Computed properties of MgRuGa (Pmmm)

The starting structure is a calculated one from the Alexandria database (agm002097857).

Structure relaxed by r2SCAN in our DFT code. Relaxed separately: the hybrid HSE06 (our DFT code).

Computing times, on virtual CPUs of a shared AMD EPYC server
Method | k-points | One run
r2SCAN (our DFT code) | 12×9×8 | 39 s on 1 CPU
LAK (VASP) | 12×9×8 | not given
HSE06 (our DFT code) | 10×7×7 | 41 s on 2 CPUs
PBEsol+DMFT (w2dynamics) | 16×12×10 | not given
One run is the wall time to compute the 3-atom cell from scratch, at fixed geometry with those k-points, plus any analysis of its bands, orbitals and charges, which differs between methods. DMFT's k-points and times are for primitive cells, which can have fewer atoms, and one run covers its bands and all the iterations of its loop.

The plasma energy is the unscreened one, from the bands' slopes on the Fermi surface, which was sampled on a fine grid of its own, and not on the k-mesh. It is not the plasmon's energy, which is shifted by transitions between bands. Among metals that have been measured, Drude fits to optical data mostly come within 10% of such values for simple and noble metals. They are up to about 40% lower for transition metals and their compounds, and lower still for strongly correlated ones. The mean over directions is a root mean square. The product ρλ of resistivity and mean free path follows from the Fermi surface alone, which was sampled on a fine grid of its own, and not on the k-mesh. It assumes one mean free path λ for all electrons, and gives neither ρ nor λ by itself. The smaller it is, the less resistivity a thin film's or wire's surfaces add. As a guide to real films it is rough: among metals that have been measured, fits to resistivity against thickness match it for some, and are larger for most, at times tenfold. The mean over directions is a harmonic one. HSE06 tends to make a metal's bands too wide and its moments too large, so a GGA is often nearer to measurement.

The crystal is orthorhombic, Pmmm (No. 47), with a = 2.953 Å, b = 4.022 Å, c = 4.559 Å. Its sites are Mg 1a (0, 0, 0); Ga 1g (0, 1/2, 1/2); Ru 1d (1/2, 0, 1/2).

At 0 K, r2SCAN finds no imaginary vibration at the zone centre, though the machine-learned potential SevenNet-l3i5 finds it unstable, with imaginary vibration in a supercell of 48 atoms (down to 71i cm⁻¹).

Property | r2SCAN | HSE06
Formation energy (eV/atom) | −0.244 | −0.302
Volume per atom (Å³) | 18.05 | 17.93
Drude plasma energy (mean over directions), in eV | 5.18 | n/a
Resistivity times mean free path, ρλ (mean over directions), in 10⁻¹⁶ Ω m² | 12.5 | n/a

It has no band gap in r2SCAN, and the states at the Fermi level are mainly Ru d. It has none in HSE06 either. The machine-learned potential SevenNet-l3i5 disagrees on the volume per atom, giving 19.60 Å³. Dynamical mean-field theory (PBEsol+DMFT in w2dynamics; U = 4.7 eV and J = 0.62 eV on Ru d) describes the paramagnet at 600 K. Such results depend on U and J. The paramagnet is a Fermi liquid. It has a mass enhancement of 1.2 and no large unscreened d moment.